Orthorhombic Co2Cu3Al3 from first principles

The starting structure is that of Cu (Fm-3m), with 3/8 of the Cu replaced by Al and 1/4 of the Cu replaced by Co in one ordered arrangement.

How was it computed?
The geometry is from PBEsol (420 eV cutoff) under symmetry constraints. Values from the hybrid HSE06 and the machine-learned potential PET-OMat-S follow a separate relaxation.

Computing times, on virtual CPUs of a shared AMD EPYC server
Method | k-points | One run
PBEsol | 13×14×4 | 2 min on 1 CPU
r2SCAN | 13×14×4 | 2.1 min on 2 CPUs
HSE06 | 11×11×3 | 65 s on 8 CPUs
PET-OMat-S | n/a | under 1 s on 1 CPU
PBEsol+DMFT (w2dynamics) | 12×12×4 | not given
One run is the wall time to compute the 8-atom cell from scratch, at fixed geometry with those k-points, plus any analysis of its bands, orbitals and charges, which differs between methods. DMFT's k-points and times are for primitive cells, which can have fewer atoms, and one run covers its bands and all the iterations of its loop.

The relaxed crystal lies within 0.1 Å of the higher symmetry P4/mmm. In a test of crystals so near a higher symmetry, about one in twenty had stopped over 1 meV per atom short of its minimum. HSE06 tends to make a metal's bands too wide and its moments too large, so a GGA is often nearer to measurement. The density of states is a broadened average over interpolated bands, and can be 20% or more from the value at the Fermi level itself. Bulk Co2Cu3Al3 was computed with parallel spins. At its relaxed geometry under PBEsol, one antiparallel start ends within 15 meV per magnetic atom, so the true order is left open.

Where are the atoms?
The crystal is orthorhombic, Pmmm (No. 47), with a = 2.910 Å, b = 2.945 Å, c = 11.080 Å. Its sites are Al 1a (0, 0, 0), 2t (1/2, 1/2, 0.3619); Co 2q (0, 0, 0.2520); Cu 2t (1/2, 1/2, 0.1245), 1c (0, 0, 1/2).

What is known of its stability?
At 0 K, PBEsol finds no imaginary vibration at the zone centre, though PET-OMat-S finds it unstable, with imaginary vibration in a supercell of 32 atoms (down to 36i cm⁻¹).

What does the calculation predict?
Formation energy (eV/atom): PBEsol gives −0.225, PET-OMat-S gives −0.224
Spin moment per atom (μB): PBEsol gives 0.08, HSE06 gives 0.39
Volume per atom (Å³): PBEsol gives 11.87, PET-OMat-S gives 12.30
Bulk modulus (GPa): PET-OMat-S gives 140
Density of states at E_F (states/eV per atom): PBEsol gives 0.50, HSE06 gives 0.21
Highest phonon at Γ (cm⁻¹): PBEsol gives 339, PET-OMat-S gives 319

It has no band gap in PBEsol. It has none in HSE06 either. The force field EAM has no result, as it relaxes the crystal to another structure. Dynamical mean-field theory (PBEsol+DMFT in w2dynamics; U = 7.3 eV and J = 0.88 eV on Co d) describes the paramagnet at 600 K. Such results depend on U and J. The paramagnet is a Fermi liquid. It has a mass enhancement of 1.6 and no large unscreened d moment.